Crystal record: Na2In2SeS3 (Cm)

This crystal was built from NaInS2 (R-3m) by replacing 25% of the S by Se in an ordered pattern.

We optimised the atoms and lattice with plane-wave PBEsol in VASP, keeping the symmetry. We then ran the hybrid HSE06@PBE (GPAW) on the result.

Computing times, on virtual CPUs of a shared Intel Xeon server
Method | k-points | One run
PBEsol (VASP) | 6×4×6 | not given
HSE06@PBE (GPAW) | 4×2×4 | 4 min on 2 CPUs
One run is the wall time to compute the 8-atom cell from scratch, at fixed geometry with those k-points, plus any analysis of its bands, orbitals and charges, which differs between methods.

The thermal expansion is from quasi-harmonic theory to first order, for the perfect crystal. Against 85 measured crystals, PBEsol's mean coefficient was typically 8% off in insulators and 12% in metals, mostly too low, and one time in ten a quarter off or more. The phonons were computed in supercells, with k-meshes of their own. The learned potential's expansion is only a rough guide: typically 10% off PBEsol's, and at times a third or more. The heat capacity is that of harmonic phonons and any free electrons at the static lattice, with the work of expansion. Against 97 measured crystals, PBEsol's heat capacity was typically 1.5% off, and one time in ten 5% or more.

The crystal is monoclinic (Cm). Its primitive cell in extended XYZ format, in Å:
8
Lattice="-3.8452 0 0 0 -6.6571 0.0003 1.9226 1.1092 6.7135" pbc="T T T"
Na 0 -4.377 3.432
Na -1.923 -1.174 3.365
Se -1.923 -5.55 1.517
S 0 -2.213 1.43
S 0 -0.011 5.219
S -1.923 -3.319 5.244
In -1.923 1.081 6.664
In 0 -2.191 6.698

Property | PBEsol | HSE06@PBE
Band gap (eV) | 1.39 | 2.28
Volume per atom (Å³) | 21.48 | n/a
Mean linear thermal expansion coefficient at 300 K (10⁻⁶/K) | 19.1 | n/a
Heat capacity at constant pressure at 300 K (J/(K·mol of atoms)) | 24.2 | n/a

In PBEsol the gap is nearly direct in this ordered cell; the valence edge is mainly Se p and S p.

The measured band gap is 2.89 eV (Takahashi et al., 2018; one of 2 reports; on samples of about this composition whose sites are disordered), while HSE06@PBE gives 2.28 eV. The measured lattice constant a is 3.841 Å (quoted by Hossain et al., 2020; on samples of about this composition whose sites are disordered), while PBEsol gives 6.657 Å for the parent's cell size. The measured lattice constant c is 20.16 Å (quoted by Hossain et al., 2020; on samples of about this composition whose sites are disordered), while PBEsol gives 7.071 Å for the parent's cell size.

At 0 K, PBEsol finds no imaginary vibration at the zone centre. Its PBEsol energy of mixing from NaInS2 and NaInSe2 in the R-3m structure is +7 meV/atom.